Relaxed structures: MgRuSi4

One point defect at a time was put into MgRuSi4: Mg vacancy; Si-on-Ru antisite; Si interstitial. The perfect cell has 24 atoms. Its lattice was held, and the atoms relaxed.

MgRuSi4 (Fmmm), relaxed in r2SCAN:
{"group": "Fmmm", "cell": {"a": 8.442, "b": 8.442, "c": 10.463}, "sites": [["Mg", "8e", 0.25, 0.25, 0], ["Ru", "8f", 0.25, 0.25, 0.25], ["Si", "16m", 0, 0.1422, 0.1511], ["Si", "16n", 0.1422, 0, 0.3487]]}

MgRuSi4 (started in Fmmm), relaxed in PBEsol (doubtful: it relaxed to a cell whose proportions differ from the given one's by over 8%):
{"group": "I4/mcm", "cell": {"a": 5.961, "c": 10.195}, "sites": [["Mg", "4c", 0, 0, 0], ["Ru", "4a", 0, 0, 0.25], ["Si", "16l", 0.1433, 0.3567, 0.3537]]}

MgRuSi4 (started in Fmmm), relaxed in r2SCAN+rVV10:
{"group": "I4/mcm", "cell": {"a": 5.974, "c": 10.237}, "sites": [["Mg", "4c", 0, 0, 0], ["Ru", "4a", 0, 0, 0.25], ["Si", "16l", 0.1424, 0.3576, 0.3524]]}

A neutral Mg vacancy in MgRuSi4 (Fmmm), 24-atom cell, relaxed in r2SCAN:
{"group": "C2/m", "cell": {"a": 8.442, "b": 10.463, "c": 8.442, "beta": 90.0}, "sites": [["Mg", "2b", 0, 0.5, 0], ["Mg", "2c", 0, 0, 0.5], ["Mg", "2d", 0, 0.5, 0.5], ["Ru", "4g", 0, 0.2472, 0], ["Ru", "4h", 0, 0.2475, 0.5], ["Si", "8j", 0.1055, 0.1383, 0.7611], ["Si", "8j", 0.1059, 0.3387, 0.2477], ["Si", "8j", 0.2417, 0.1394, 0.097], ["Si", "8j", 0.2475, 0.3402, 0.6138]]}

A neutral Mg vacancy in MgRuSi4 (Fmmm), 24-atom cell, relaxed in PBEsol (doubtful: it relaxed to a cell whose proportions differ from the given one's by over 8%):
{"group": "C2/m", "cell": {"a": 8.43, "b": 10.195, "c": 8.43, "beta": 90.0}, "sites": [["Mg", "2b", 0, 0.5, 0], ["Mg", "2c", 0, 0, 0.5], ["Mg", "2d", 0, 0.5, 0.5], ["Ru", "4g", 0, 0.2467, 0], ["Ru", "4h", 0, 0.2481, 0.5], ["Si", "8j", 0.1039, 0.1344, 0.7625], ["Si", "8j", 0.105, 0.3432, 0.2477], ["Si", "8j", 0.2404, 0.1355, 0.0958], ["Si", "8j", 0.248, 0.3444, 0.6128]]}

A neutral Mg vacancy in MgRuSi4 (Fmmm), 24-atom cell, relaxed in r2SCAN+rVV10:
{"group": "C2/m", "cell": {"a": 8.449, "b": 10.237, "c": 8.449, "beta": 90.0}, "sites": [["Mg", "2b", 0, 0.5, 0], ["Mg", "2c", 0, 0, 0.5], ["Mg", "2d", 0, 0.5, 0.5], ["Ru", "4g", 0, 0.2464, 0], ["Ru", "4h", 0, 0.2479, 0.5], ["Si", "8j", 0.1052, 0.1346, 0.7622], ["Si", "8j", 0.1058, 0.3405, 0.2476], ["Si", "8j", 0.2409, 0.1367, 0.097], ["Si", "8j", 0.2478, 0.3435, 0.613]]}

A neutral Si-on-Ru antisite in MgRuSi4 (Fmmm), 24-atom cell, relaxed in r2SCAN:
{"group": "C222", "cell": {"a": 8.442, "b": 10.463, "c": 8.442}, "sites": [["Mg", "4g", 0, 0.2533, 0], ["Mg", "4h", 0, 0.2492, 0.5], ["Ru", "2a", 0, 0, 0], ["Ru", "2c", 0, 0.5, 0.5], ["Ru", "2d", 0, 0, 0.5], ["Si", "2b", 0, 0.5, 0], ["Si", "8l", 0.1061, 0.0994, 0.7492], ["Si", "8l", 0.1107, 0.3963, 0.7466], ["Si", "8l", 0.2462, 0.1069, 0.1116], ["Si", "8l", 0.2485, 0.1003, 0.3939]]}

A neutral Si-on-Ru antisite in MgRuSi4 (Fmmm), 24-atom cell, relaxed in PBEsol (doubtful: it relaxed to a cell whose proportions differ from the given one's by over 8%):
{"group": "C222", "cell": {"a": 8.43, "b": 10.195, "c": 8.43}, "sites": [["Mg", "4g", 0, 0.2539, 0], ["Mg", "4h", 0, 0.2489, 0.5], ["Ru", "2a", 0, 0, 0], ["Ru", "2c", 0, 0.5, 0.5], ["Ru", "2d", 0, 0, 0.5], ["Si", "2b", 0, 0.5, 0], ["Si", "8l", 0.1046, 0.1067, 0.7497], ["Si", "8l", 0.1107, 0.386, 0.7453], ["Si", "8l", 0.245, 0.1163, 0.1125], ["Si", "8l", 0.2489, 0.1068, 0.3964]]}

A neutral Si-on-Ru antisite in MgRuSi4 (Fmmm), 24-atom cell, relaxed in r2SCAN+rVV10:
{"group": "C222", "cell": {"a": 8.449, "b": 10.237, "c": 8.449}, "sites": [["Mg", "4g", 0, 0.2541, 0], ["Mg", "4h", 0, 0.2491, 0.5], ["Ru", "2a", 0, 0, 0], ["Ru", "2c", 0, 0.5, 0.5], ["Ru", "2d", 0, 0, 0.5], ["Si", "2b", 0, 0.5, 0], ["Si", "8l", 0.105, 0.1055, 0.7499], ["Si", "8l", 0.1123, 0.3873, 0.7462], ["Si", "8l", 0.2447, 0.1179, 0.1156], ["Si", "8l", 0.2485, 0.1055, 0.3968]]}
